Relaxed structures: TaNbMoP3

One point defect at a time was put into TaNbMoP3: P vacancy (next to 3 Mo, 2 Nb and 1 Ta); Ta-on-Mo antisite. The perfect cell has 36 atoms. Its lattice was held, and the atoms relaxed.

TaNbMoP3 (Cm), relaxed in PBEsol:
{"group": "Cm", "cell": {"a": 8.639, "b": 3.26, "c": 6.531, "beta": 101.0}, "sites": [["Mo", "2a", 0.4992, 0.5, 0.9996], ["Nb", "2a", 0.3338, 0, 0.3325], ["P", "2a", 0.0557, 0, 0.3859], ["P", "2a", 0.2195, 0.5, 0.0547], ["P", "2a", 0.3916, 0, 0.7262], ["Ta", "2a", 0.1668, 0.5, 0.6677]]}

A neutral P vacancy (next to 3 Mo, 2 Nb and 1 Ta) in TaNbMoP3 (Cm), 36-atom cell, relaxed in r2SCAN:
35
Lattice="3.011 4.9435 6.4607 3.011 -4.9435 6.4607 8.6853 0 0.0185" pbc="T T T"
Mo 0.095 0 0.019
Nb 2.473 0 2.149
P 4.345 -1.632 2.452
P 8.655 0 2.465
P 4.345 1.632 2.452
Ta 9.245 -1.645 4.33
Ta 4.902 0 4.311
Ta 9.245 1.645 4.33
P 2.411 -3.322 4.742
P 6.773 -1.639 4.678
P 2.438 0 4.697
P 6.773 1.639 4.678
P 2.411 3.322 4.742
Mo 7.285 -3.249 6.426
Mo 7.363 0 6.448
Mo 7.285 3.249 6.426
Mo 11.698 -1.649 6.487
Mo 11.698 1.649 6.487
P 4.858 -3.28 6.812
P 9.179 -1.689 6.819
P 4.854 0 6.821
P 9.179 1.689 6.819
P 4.858 3.28 6.812
Nb 9.843 -3.317 8.588
Nb 5.465 -1.651 8.634
Nb 9.797 0 8.626
Nb 5.465 1.651 8.634
Nb 9.843 3.317 8.588
P 11.653 -1.632 9
P 7.319 0 8.957
P 11.653 1.632 9
Ta 7.897 -1.648 10.77
Ta 7.897 1.648 10.77
Ta 12.214 0 10.88
P 9.79 0 11.231

A neutral P vacancy (next to 3 Mo, 2 Nb and 1 Ta) in TaNbMoP3 (Cm), 36-atom cell, relaxed in PBEsol:
35
Lattice="3.0273 4.8901 6.433 3.0273 -4.8901 6.433 8.639 0 0.0619" pbc="T T T"
Mo 0.088 0 0.021
Nb 2.471 0 2.147
P 4.335 -1.615 2.454
P 8.626 0 2.497
P 4.335 1.615 2.454
Ta 9.218 -1.626 4.348
Ta 4.897 0 4.307
Ta 9.218 1.626 4.348
P 2.423 -3.286 4.722
P 6.761 -1.623 4.677
P 2.449 0 4.678
P 6.761 1.623 4.677
P 2.423 3.286 4.722
Mo 7.284 -3.223 6.42
Mo 7.355 0 6.443
Mo 7.284 3.223 6.42
Mo 11.667 -1.63 6.507
Mo 11.667 1.63 6.507
P 4.867 -3.244 6.794
P 9.163 -1.67 6.825
P 4.864 0 6.804
P 9.163 1.67 6.825
P 4.867 3.244 6.794
Nb 9.833 -3.285 8.576
Nb 5.48 -1.633 8.604
Nb 9.788 0 8.616
Nb 5.48 1.633 8.604
Nb 9.833 3.285 8.576
P 7.324 0 8.931
P 11.635 -1.613 9
P 11.635 1.613 9
Ta 7.908 -1.633 10.736
Ta 7.908 1.633 10.736
Ta 12.201 0 10.879
P 9.783 0 11.193

A neutral Ta-on-Mo antisite in TaNbMoP3 (Cm), 36-atom cell, relaxed in r2SCAN:
36
Lattice="3.011 4.9435 6.4607 3.011 -4.9435 6.4607 8.6853 0 0.0185" pbc="T T T"
P 6.152 0 0.365
Nb 2.451 0 2.151
P 4.308 -1.646 2.502
P 8.652 0 2.532
P 4.308 1.646 2.502
Ta 4.909 -3.294 4.314
Ta 9.24 -1.643 4.335
Ta 4.896 0 4.32
Ta 9.24 1.643 4.335
Ta 4.909 3.294 4.314
P 2.431 -3.28 4.674
P 6.774 -1.641 4.706
P 2.433 0 4.695
P 6.774 1.641 4.706
P 2.431 3.28 4.674
Mo 7.348 -3.287 6.466
Mo 11.69 -1.643 6.475
Mo 7.35 0 6.47
Mo 11.69 1.643 6.475
Mo 7.348 3.287 6.466
P 4.863 -3.281 6.815
P 9.19 -1.647 6.828
P 4.843 0 6.811
P 9.19 1.647 6.828
P 4.863 3.281 6.815
Nb 9.803 -3.288 8.629
Nb 5.472 -1.645 8.607
Nb 9.814 0 8.625
Nb 5.472 1.645 8.607
Nb 9.803 3.288 8.629
P 11.669 -1.652 8.97
P 7.326 0 8.964
P 11.669 1.652 8.97
Ta 12.257 0 10.79
P 9.789 0 11.167
Ta 6.019 0 12.912

A neutral Ta-on-Mo antisite in TaNbMoP3 (Cm), 36-atom cell, relaxed in PBEsol:
36
Lattice="3.0273 4.8901 6.433 3.0273 -4.8901 6.433 8.639 0 0.0619" pbc="T T T"
P 6.12 0 0.398
Nb 2.45 0 2.147
P 4.298 -1.628 2.504
P 4.298 1.628 2.504
P 8.618 0 2.557
Ta 4.904 -3.258 4.309
Ta 4.891 0 4.315
Ta 4.904 3.258 4.309
Ta 9.211 -1.626 4.352
Ta 9.211 1.626 4.352
P 2.441 -3.244 4.654
P 6.76 -1.623 4.708
P 2.441 0 4.673
P 6.76 1.623 4.708
P 2.441 3.244 4.654
Mo 7.34 -3.251 6.462
Mo 11.66 -1.624 6.492
Mo 7.343 0 6.466
Mo 11.66 1.624 6.492
Mo 7.34 3.251 6.462
P 4.871 -3.245 6.797
P 9.176 -1.63 6.832
P 4.852 0 6.793
P 9.176 1.63 6.832
P 4.871 3.245 6.797
Nb 9.795 -3.253 8.622
Nb 5.488 -1.626 8.577
Nb 9.807 0 8.617
Nb 5.488 1.626 8.577
Nb 9.795 3.253 8.622
P 7.333 0 8.94
P 11.653 -1.634 8.967
P 11.653 1.634 8.967
Ta 12.246 0 10.78
P 9.792 0 11.142
Ta 14.689 0 12.92
